Crystal record: Ta2NbVO10 (P-4m2)

This crystal was derived from TaVO5 (P4/n) by replacing 50% of the V by Nb in an ordered pattern.

Method
r2SCAN: meta-GGA DFT (VASP), gave the structure
HSE06: hybrid DFT (VASP), relaxed for itself
PBEsol: plane-wave DFT (VASP), relaxed for itself

Computing times, on virtual CPUs of a shared AMD EPYC server
Method | k-points | One run
r2SCAN (VASP) | 4×4×6 | 4.5 min on 2 CPUs
PBEsol (VASP) | 4×4×6 | 4.1 min on 1 CPU
TPSS (VASP) | 4×4×6 | 4.5 min on 4 CPUs
TM (VASP) | 4×4×6 | 5 min on 2 CPUs
HSE06 (VASP) | 2×2×3 | 7.6 min on 8 CPUs
RS-DDH (VASP) | 2×2×3 | 5.1 min on 8 CPUs
One run is the wall time to compute the 14-atom cell from scratch, at fixed geometry with those k-points, plus any analysis of its bands, orbitals and charges, which differs between methods. One run of RS-DDH (VASP) leaves out the run for its permittivity. Semilocal runs correct the energies, forces and stresses of HSE06 (VASP) for a coarse k-mesh, and a single run's time leaves them out.

Optical values are for the mean permittivity over polarisations, from direct transitions, broadened by 0.1 eV or more, and lack excitons, local fields and phonons. They have a k-mesh of their own (8×8×12), which can leave them a few per cent off. For HSE06 they come from its own bands, often on a coarser mesh. The onset of absorption is not the band gap. In tests on known crystals, it was typically 23% too low in PBEsol and 8% too low in r2SCAN, but 9% too high with the hybrid HSE06. In tests on transparent crystals, the index at 589 nm was typically 11% too high in PBEsol and 6% too high in r2SCAN, and 3 or 4% off with the hybrid HSE06. The HSE06 k-mesh is coarse, which can put its gap about 0.1 eV off.

Structure
data_Ta2NbVO10
_symmetry_space_group_name_H-M 'P-4m2'
_symmetry_Int_Tables_number 115
_cell_length_a 6.937
_cell_length_b 6.937
_cell_length_c 3.978
_cell_angle_alpha 90
_cell_angle_beta 90
_cell_angle_gamma 90
loop_
_atom_site_label
_atom_site_fract_x
_atom_site_fract_y
_atom_site_fract_z
O1 0 0.5 0.2449
O2 0.5 0.2824 0.2607
O3 0.21 0 0.2322
Nb1 0.5 0.5 0
V1 0 0 0
Ta1 0.5 0 0.2937

Stability
At 0 K, PBEsol finds no imaginary vibration at the zone centre, though the machine-learned potential PET-OMAD-S finds a vibration that is very soft or unstable. Its r2SCAN energy of mixing from TaVO5 and TaNbO5 in the P4/n structure is +12 meV/atom.

Properties
Band gap (eV): r2SCAN gives 2.48, HSE06 gives 3.57, PBEsol gives 2.06
Formation energy (eV/atom): r2SCAN gives −2.897, HSE06 gives −2.771, PBEsol gives −2.710
Volume per atom (Å³): r2SCAN gives 13.67, HSE06 gives 13.64, PBEsol gives 13.61
Onset of strong absorption (10 per μm), in eV: r2SCAN gives 3.34, HSE06 gives 4.56, PBEsol gives 3.00
Reflectance at 589 nm (%): r2SCAN gives 17.0, HSE06 gives 12.9, PBEsol gives 20.3

In r2SCAN the gap is indirect; the valence edge is mainly O p; the conduction edge is mainly V d and Ta d.